Relaxed structures: SrCuIn3

Films of SrCuIn3 with (100) faces were cut to different thicknesses. Each has the bulk's composition, and bare surfaces. The in-plane lattice was held at the bulk's, and all atoms relaxed.

SrCuIn3 (I4mm), relaxed in PBEsol:
{"group": "I4mm", "cell": {"a": 4.495, "c": 11.957}, "sites": [["Cu", "2a", 0, 0, 0.6131], ["In", "2a", 0, 0, 0.3989], ["In", "4b", 0, 0.5, 0.2332], ["Sr", "2a", 0, 0, 0.0018]]}

The (100) surface of SrCuIn3 (I4mm), 4.5 Å film, relaxed in r2SCAN:
10
Lattice="4.5388 0 0 0 12.052 0 0 0 15.2474" pbc="T T F"
In 2.269 1.161 6.276
In 0 3.059 6.316
Sr 2.269 6.142 6.666
In 0 9.318 6.665
Cu 2.269 10.686 6.883
Cu 0 4.66 8.365
Sr 0 0.116 8.582
In 2.269 3.292 8.583
In 2.269 9.085 8.932
In 0 7.187 8.972

The (100) surface of SrCuIn3 (I4mm), 4.5 Å film, relaxed in PBEsol:
10
Lattice="4.4948 0 0 0 11.9568 0 0 0 15.2474" pbc="T T F"
In 0 3.122 6.185
In 2.247 1.181 6.322
In 0 9.199 6.549
Sr 2.247 6.049 6.609
Cu 2.247 10.576 6.898
Cu 0 4.598 8.349
Sr 0 0.071 8.638
In 2.247 3.22 8.699
In 0 7.16 8.926
In 2.247 9.1 9.063

The (100) surface of SrCuIn3 (I4mm), 6.7 Å film, relaxed in r2SCAN:
15
Lattice="4.5388 0 0 0 12.052 0 0 0 17.4948" pbc="T T F"
In 2.269 1.274 6.266
In 0 9.296 6.418
In 0 3.172 6.474
Sr 2.269 5.932 6.595
Cu 2.269 10.765 6.693
Sr 0 0.048 8.747
In 2.269 3.121 8.747
Cu 0 4.634 8.747
In 0 7.264 8.747
In 2.269 9.134 8.747
Cu 2.269 10.765 10.802
Sr 2.269 5.932 10.9
In 0 3.172 11.021
In 0 9.296 11.077
In 2.269 1.274 11.229

The (100) surface of SrCuIn3 (I4mm), 6.7 Å film, relaxed in PBEsol:
15
Lattice="4.4948 0 0 0 11.9568 0 0 0 17.4948" pbc="T T F"
In 2.247 1.26 6.273
In 0 9.234 6.435
In 0 3.164 6.471
Sr 2.247 5.88 6.63
Cu 2.247 10.681 6.714
Sr 0 0.047 8.747
In 2.247 3.083 8.747
Cu 0 4.586 8.747
In 0 7.196 8.747
In 2.247 9.054 8.747
Cu 2.247 10.681 10.781
Sr 2.247 5.88 10.865
In 0 3.164 11.024
In 0 9.234 11.06
In 2.247 1.26 11.222

The (100) surface of SrCuIn3 (I4mm), 9.0 Å film, relaxed in r2SCAN:
20
Lattice="4.5388 0 0 0 12.052 0 0 0 19.7421" pbc="T T F"
In 2.269 1.291 6.254
In 0 3.176 6.4
In 0 9.306 6.431
Sr 2.269 5.949 6.592
Cu 2.269 10.755 6.681
Sr 0 0.021 8.68
In 2.269 3.156 8.748
Cu 0 4.63 8.659
In 0 7.239 8.674
In 2.269 9.186 8.787
In 0 3.16 10.956
In 0 9.182 10.994
In 2.269 1.213 11.069
Sr 2.269 6.047 11.062
Cu 2.269 10.656 11.083
Cu 0 4.729 13.061
Sr 0 11.975 13.15
In 2.269 3.28 13.311
In 2.269 9.202 13.342
In 0 7.317 13.488

The (100) surface of SrCuIn3 (I4mm), 9.0 Å film, relaxed in PBEsol:
20
Lattice="4.4948 0 0 0 11.9568 0 0 0 19.7421" pbc="T T F"
In 2.247 1.262 6.269
In 0 3.16 6.413
In 0 9.228 6.46
Sr 2.247 5.922 6.638
Cu 2.247 10.657 6.705
Sr 0 0.012 8.685
In 2.247 3.129 8.732
Cu 0 4.6 8.655
In 0 7.184 8.703
In 2.247 9.122 8.815
In 0 3.144 10.927
In 2.247 1.205 11.04
In 0 9.108 11.01
Sr 2.247 5.99 11.057
Cu 2.247 10.578 11.087
Cu 0 4.679 13.037
Sr 0 11.901 13.105
In 2.247 3.25 13.282
In 2.247 9.138 13.329
In 0 7.24 13.473
